Relaxed structures: WMoC

A uniaxial stress strained WMoC along [1-100]. Positive strain is tensile. The atoms and the rest of the lattice relaxed, so that the only stress is the imposed one.

WMoC (P3m1), relaxed in WC (GPAW):
{"group": "P3m1", "cell": {"a": 3.037, "c": 4.639}, "sites": [["C", "1a", 0, 0, 0.5], ["Mo", "1c", "2/3", "1/3", 0.2475], ["W", "1b", "1/3", "2/3", 0.7526]]}

WMoC (P3m1), -1.5% uniaxial strain along [1-100], relaxed in PBEsol (Quantum ESPRESSO):
{"group": "Cm", "cell": {"a": 5.171, "b": 3.037, "c": 4.659, "beta": 90.19}, "sites": [["C", "2a", 0.5, 0.5, 0.5008], ["Mo", "2a", 0.1662, 0.5, 0.7529], ["W", "2a", 0.3338, 0, 0.2462]]}

WMoC (P3m1), -1.5% uniaxial strain along [1-100], relaxed in WC (GPAW):
{"group": "Cm", "cell": {"a": 5.181, "b": 3.043, "c": 4.665, "beta": 90.19}, "sites": [["C", "2a", 0.4999, 0.5, 0.5002], ["Mo", "2a", 0.1663, 0.5, 0.7533], ["W", "2a", 0.3338, 0, 0.2465]]}

WMoC (P3m1), -3% uniaxial strain along [1-100], relaxed in PBEsol (Quantum ESPRESSO):
{"group": "Cm", "cell": {"a": 5.092, "b": 3.043, "c": 4.688, "beta": 90.45}, "sites": [["C", "2a", 0.4999, 0.5, 0.5009], ["Mo", "2a", 0.1657, 0.5, 0.7539], ["W", "2a", 0.3344, 0, 0.2452]]}

WMoC (P3m1), -3% uniaxial strain along [1-100], relaxed in WC (GPAW):
{"group": "Cm", "cell": {"a": 5.102, "b": 3.049, "c": 4.695, "beta": 90.43}, "sites": [["C", "2a", 0.4999, 0.5, 0.5003], ["Mo", "2a", 0.1658, 0.5, 0.7543], ["W", "2a", 0.3343, 0, 0.2454]]}

WMoC (P3m1), -4.5% uniaxial strain along [1-100], relaxed in PBEsol (Quantum ESPRESSO):
{"group": "Cm", "cell": {"a": 5.013, "b": 3.047, "c": 4.723, "beta": 90.76}, "sites": [["C", "2a", 0.4999, 0.5, 0.501], ["Mo", "2a", 0.165, 0.5, 0.7553], ["W", "2a", 0.3351, 0, 0.2437]]}

WMoC (P3m1), -4.5% uniaxial strain along [1-100], relaxed in WC (GPAW):
{"group": "Cm", "cell": {"a": 5.023, "b": 3.053, "c": 4.73, "beta": 90.74}, "sites": [["C", "2a", 0.4999, 0.5, 0.5004], ["Mo", "2a", 0.165, 0.5, 0.7556], ["W", "2a", 0.3351, 0, 0.244]]}

WMoC (P3m1), -4.5% uniaxial strain along [1-100], other dimensions held, relaxed in PBEsol (Quantum ESPRESSO):
{"group": "Cm", "cell": {"a": 5.013, "b": 3.031, "c": 4.634, "beta": 90.0}, "sites": [["C", "2a", 0.5, 0.5, 0.4988], ["Mo", "2a", 0.1639, 0.5, 0.2442], ["W", "2a", 0.3362, 0, 0.757]]}

WMoC (P3m1), -4.5% uniaxial strain along [1-100], other dimensions held, relaxed in WC (GPAW):
{"group": "Cm", "cell": {"a": 5.023, "b": 3.037, "c": 4.639, "beta": 90.0}, "sites": [["C", "2a", 0.4999, 0.5, 0.4994], ["Mo", "2a", 0.1638, 0.5, 0.2439], ["W", "2a", 0.3363, 0, 0.7567]]}
